Sn5Bi (R-3m)

This crystal was modelled from In5Bi (R-3m; itself made from Mg2Pb by substitution) by replacing In by Sn.

We optimised the atoms and lattice with plane-wave PBE in VASP, keeping the symmetry. For comparison we relaxed it with the machine-learned potential PET-OMat-S.

Computing times, on virtual CPUs of a shared server
Method | k-points | One run
PBE (VASP) | 8×8×8 | 4 min on 1 CPU
r2SCAN (VASP) | 8×8×8 | 4 min on 6 CPUs
PET-OMat-S | n/a | under 1 s on 1 CPU
One run is the wall time to compute the 6-atom cell from scratch, at fixed geometry with those k-points, plus any analysis of its bands, orbitals and charges, which differs between methods.

The cell's proportions changed by 49% as it relaxed. The density of states is a broadened average over interpolated bands, and can be 20% or more from the value at the Fermi level itself.

Trigonal, R-3m (No. 166, hexagonal axes), with a = 4.499 Å, c = 32.687 Å
Sn 6c (0, 0, 0.1126), 6c (0, 0, 0.3924), 3b (0, 0, 1/2)
Bi 3a (0, 0, 0)

Formation energy (eV/atom): PBE gives 0.090, PET-OMat-S gives 0.078
Volume per atom (Å³): PBE gives 31.83, PET-OMat-S gives 31.72
Bulk modulus (GPa): PET-OMat-S gives 34
Density of states at E_F (states/eV per atom): PBE gives 0.44

It has no band gap in PBE, and the states at the Fermi level are mainly Sn p.

At 0 K, PET-OMat-S finds no imaginary vibration in a supercell of 24 atoms. In PBE it is unstable against its elements.